Relaxed structures: Sc4Pd2AuIn

Films of Sc4Pd2AuIn with (11-20) faces were cut to different thicknesses. Each has the bulk's composition, and bare surfaces. Indices refer to the conventional cell of the ordered crystal (R-3m). The in-plane lattice was held at the bulk's, and all atoms relaxed.

The (11-20) surface of Sc4Pd2AuIn (R-3m), 4.7 Å film, relaxed in r2SCAN:
16
Lattice="8.3132 -0.0005 0 -2.7444 7.8055 0 0 0 15.3676" pbc="T T F"
In 4.157 0 6.239
Sc 6.982 1.05 6.486
Sc 4.199 3.034 6.489
Sc 1.37 4.771 6.489
Sc -1.413 6.755 6.486
Au -1.372 3.903 6.71
Pd 1.488 1.959 6.894
Pd 4.081 5.845 6.894
Pd 5.453 1.943 8.473
Pd 0.115 5.862 8.473
Au 0 0 8.658
Sc 2.742 0.868 8.878
Sc -0.041 2.852 8.882
Sc 5.61 4.953 8.882
Sc 2.827 6.937 8.878
In 2.784 3.902 9.128

The (11-20) surface of Sc4Pd2AuIn (R-3m), 4.7 Å film, relaxed in PBEsol:
16
Lattice="8.2421 0.0004 0 -2.72 7.7362 0 0 0 15.3676" pbc="T T F"
In 4.121 0 6.306
Sc 6.934 1.039 6.483
Sc 4.163 3.018 6.474
Sc 1.359 4.719 6.474
Sc -1.412 6.698 6.483
Au -1.36 3.868 6.714
Pd 1.477 1.941 6.916
Pd 4.045 5.796 6.916
Pd 5.405 1.928 8.452
Pd 0.117 5.809 8.452
Au 0 0 8.654
Sc 2.719 0.851 8.894
Sc -0.052 2.829 8.885
Sc 5.574 4.907 8.885
Sc 2.803 6.886 8.894
In 2.761 3.868 9.061

The (11-20) surface of Sc4Pd2AuIn (R-3m), 7.1 Å film, relaxed in r2SCAN:
24
Lattice="8.3132 -0.0005 0 -2.7444 7.8055 0 0 0 17.7352" pbc="T T F"
In 4.157 0 6.037
Sc 6.973 1.025 6.513
Sc 4.254 2.976 6.461
Sc 1.315 4.829 6.461
Sc -1.404 6.78 6.513
Au -1.372 3.903 6.693
Pd 1.493 1.914 6.831
Pd 4.075 5.891 6.831
Au 0 0 8.868
Sc 2.79 0.858 8.868
Pd 5.378 2.019 8.868
Sc -0.027 2.864 8.868
In 2.784 3.902 8.868
Sc 5.596 4.941 8.868
Pd 0.19 5.786 8.868
Sc 2.779 6.947 8.868
Pd 1.493 1.914 10.904
Pd 4.075 5.891 10.904
Au -1.372 3.903 11.042
Sc 6.973 1.025 11.222
Sc -1.404 6.78 11.222
Sc 4.254 2.976 11.274
Sc 1.315 4.829 11.274
In 4.157 0 11.698

The (11-20) surface of Sc4Pd2AuIn (R-3m), 7.1 Å film, relaxed in PBEsol:
24
Lattice="8.2421 0.0004 0 -2.72 7.7362 0 0 0 17.7352" pbc="T T F"
In 4.121 0 6.107
Sc 6.925 1.018 6.526
Sc 4.212 2.963 6.474
Sc 1.31 4.774 6.474
Sc -1.403 6.719 6.526
Au -1.36 3.868 6.703
Pd 1.477 1.896 6.844
Pd 4.045 5.841 6.844
Au 0 0 8.868
Sc 2.766 0.849 8.868
Pd 5.334 2.004 8.868
Sc -0.025 2.843 8.868
In 2.761 3.868 8.868
Sc 5.547 4.893 8.868
Pd 0.189 5.732 8.868
Sc 2.756 6.887 8.868
Pd 1.477 1.896 10.891
Pd 4.045 5.841 10.891
Au -1.36 3.868 11.032
Sc 6.925 1.018 11.209
Sc -1.403 6.719 11.209
Sc 4.212 2.963 11.262
Sc 1.31 4.774 11.262
In 4.121 0 11.628

The (11-20) surface of Sc4Pd2AuIn (R-3m), 9.5 Å film, relaxed in r2SCAN:
32
Lattice="8.3132 -0.0005 0 -2.7444 7.8055 0 0 0 20.1028" pbc="T T F"
In 4.157 0 6.264
Sc 4.275 3.034 6.355
Sc 1.294 4.771 6.355
Sc 7.001 1.066 6.475
Sc -1.432 6.739 6.475
Au -1.372 3.903 6.671
Pd 1.467 1.928 6.834
Pd 4.102 5.877 6.834
Pd 5.336 1.959 8.61
Pd 0.233 5.846 8.61
Au 0 0 8.733
In 2.784 3.902 8.728
Sc 2.721 0.899 8.895
Sc -0.054 2.897 8.903
Sc 5.623 4.908 8.903
Sc 2.848 6.906 8.895
Sc 6.996 1.005 11.199
Sc 4.221 3.003 11.208
Sc 1.348 4.802 11.208
Sc -1.427 6.8 11.199
In 4.157 0 11.374
Au -1.372 3.903 11.37
Pd 1.605 1.943 11.492
Pd 3.964 5.862 11.492
Pd 5.474 1.974 13.268
Pd 0.095 5.831 13.268
Au 0 0 13.432
Sc -0.06 2.836 13.628
Sc 5.628 4.969 13.628
Sc 2.666 0.868 13.748
Sc 2.903 6.937 13.748
In 2.784 3.902 13.839

The (11-20) surface of Sc4Pd2AuIn (R-3m), 9.5 Å film, relaxed in PBEsol:
32
Lattice="8.2421 0.0004 0 -2.72 7.7362 0 0 0 20.1028" pbc="T T F"
In 4.121 0 6.343
Sc 4.233 3.016 6.364
Sc 1.289 4.721 6.364
Sc 6.947 1.054 6.486
Sc -1.425 6.682 6.486
Au -1.36 3.868 6.694
Pd 1.453 1.91 6.862
Pd 4.069 5.827 6.862
Pd 5.303 1.94 8.59
Pd 0.219 5.797 8.59
Au 0 0 8.734
In 2.761 3.868 8.723
Sc 2.699 0.89 8.919
Sc -0.056 2.871 8.915
Sc 5.578 4.866 8.915
Sc 2.823 6.847 8.919
Sc 6.938 0.998 11.188
Sc 4.183 2.979 11.183
Sc 1.339 4.758 11.183
Sc -1.416 6.739 11.188
In 4.121 0 11.38
Au -1.36 3.868 11.368
Pd 1.579 1.929 11.513
Pd 3.943 5.808 11.513
Pd 5.429 1.959 13.241
Pd 0.093 5.778 13.241
Au 0 0 13.408
Sc -0.065 2.814 13.617
Sc 5.587 4.922 13.617
Sc 2.649 0.853 13.739
Sc 2.873 6.884 13.739
In 2.761 3.868 13.76

The (11-20) surface of Sc4Pd2AuIn (R-3m), 11.8 Å film, relaxed in r2SCAN:
40
Lattice="8.3132 -0.0005 0 -2.7444 7.8055 0 0 0 22.4704" pbc="T T F"
In 4.157 0 6.115
Sc 4.265 3.013 6.415
Sc 1.304 4.792 6.415
Sc 6.999 1.054 6.477
Sc -1.431 6.75 6.477
Au -1.372 3.903 6.712
Pd 1.447 1.942 6.805
Pd 4.122 5.863 6.805
Pd 5.372 1.964 8.731
Pd 0.197 5.841 8.731
Au 0 0 8.816
Sc 2.734 0.89 8.807
In 2.784 3.902 8.827
Sc 2.835 6.914 8.807
Sc -0.041 2.867 8.905
Sc 5.61 4.938 8.905
In 4.157 0 11.235
Sc 7.011 0.951 11.235
Pd 1.685 1.956 11.235
Sc 4.283 2.956 11.235
Au -1.372 3.903 11.235
Sc 1.286 4.848 11.235
Pd 3.884 5.849 11.235
Sc -1.442 6.854 11.235
Sc -0.041 2.867 13.566
In 2.784 3.902 13.643
Sc 5.61 4.938 13.566
Au 0 0 13.654
Sc 2.734 0.89 13.664
Pd 5.372 1.964 13.739
Pd 0.197 5.841 13.739
Sc 2.835 6.914 13.664
Pd 1.447 1.942 15.665
Pd 4.122 5.863 15.665
Au -1.372 3.903 15.759
Sc 6.999 1.054 15.994
Sc -1.431 6.75 15.994
Sc 4.265 3.013 16.055
Sc 1.304 4.792 16.055
In 4.157 0 16.356

The (11-20) surface of Sc4Pd2AuIn (R-3m), 11.8 Å film, relaxed in PBEsol:
40
Lattice="8.2421 0.0004 0 -2.72 7.7362 0 0 0 22.4704" pbc="T T F"
In 4.121 0 6.205
Sc 4.223 2.995 6.442
Sc 1.299 4.742 6.442
Sc 6.947 1.045 6.51
Sc -1.424 6.692 6.51
Au -1.36 3.868 6.743
Pd 1.434 1.925 6.842
Pd 4.088 5.811 6.842
Pd 5.33 1.947 8.739
Pd 0.192 5.789 8.739
Au 0 0 8.835
Sc 2.711 0.884 8.834
In 2.761 3.868 8.841
Sc 2.811 6.853 8.834
Sc -0.039 2.847 8.926
Sc 5.561 4.889 8.926
In 4.121 0 11.235
Sc 6.949 0.95 11.235
Pd 1.645 1.929 11.235
Sc 4.239 2.932 11.235
Au -1.36 3.868 11.235
Sc 1.283 4.805 11.235
Pd 3.877 5.807 11.235
Sc -1.427 6.787 11.235
Sc -0.039 2.847 13.545
Sc 5.561 4.889 13.545
Au 0 0 13.636
Sc 2.711 0.884 13.636
In 2.761 3.868 13.63
Sc 2.811 6.853 13.636
Pd 5.33 1.947 13.731
Pd 0.192 5.789 13.731
Pd 1.434 1.925 15.629
Pd 4.088 5.811 15.629
Au -1.36 3.868 15.728
Sc 6.947 1.045 15.96
Sc 4.223 2.995 16.028
Sc 1.299 4.742 16.028
Sc -1.424 6.692 15.96
In 4.121 0 16.265
